Relaxed structures: FeCo2Ga

In FeCo2Ga, every Ga atom was replaced by Si or Sn. Each began in the structure of FeCo2Ga, and the atoms and the lattice relaxed within its symmetry.

FeCo2Ga (P4/mmm), spin-polarized, relaxed in LDA (GPAW):
{"group": "P4/mmm", "cell": {"a": 3.908, "c": 2.865}, "sites": [["Co", "2e", 0, 0.5, 0.5], ["Fe", "1a", 0, 0, 0], ["Ga", "1c", 0.5, 0.5, 0]]}

FeCo2Si (P4/mmm), spin-polarized, relaxed in r2SCAN (VASP):
{"group": "P4/mmm", "cell": {"a": 3.944, "c": 2.824}, "sites": [["Co", "2e", 0, 0.5, 0.5], ["Fe", "1a", 0, 0, 0], ["Si", "1c", 0.5, 0.5, 0]]}

FeCo2Sn (P4/mmm), spin-polarized, relaxed in LDA (GPAW) (doubtful: it relaxed to a cell whose proportions differ from the given one's by over 8%):
{"group": "P4/mmm", "cell": {"a": 3.82, "c": 3.363}, "sites": [["Co", "2e", 0, 0.5, 0.5], ["Fe", "1a", 0, 0, 0], ["Sn", "1c", 0.5, 0.5, 0]]}

FeCo2Si (P4/mmm), held on the lattice of FeCo2Ga, spin-polarized, relaxed in PBEsol (VASP):
{"group": "P4/mmm", "cell": {"a": 3.939, "c": 2.891}, "sites": [["Co", "2e", 0, 0.5, 0.5], ["Fe", "1a", 0, 0, 0], ["Si", "1c", 0.5, 0.5, 0]]}

FeCo2Si (P4/mmm), held on the lattice of FeCo2Ga, spin-polarized, relaxed in LDA (GPAW):
{"group": "P4/mmm", "cell": {"a": 3.908, "c": 2.865}, "sites": [["Co", "2e", 0, 0.5, 0.5], ["Fe", "1a", 0, 0, 0], ["Si", "1c", 0.5, 0.5, 0]]}

FeCo2Si (P4/mmm), held on the lattice of FeCo2Ga, spin-polarized, relaxed in r2SCAN (VASP):
{"group": "P4/mmm", "cell": {"a": 3.984, "c": 2.887}, "sites": [["Co", "2e", 0, 0.5, 0.5], ["Fe", "1a", 0, 0, 0], ["Si", "1c", 0.5, 0.5, 0]]}
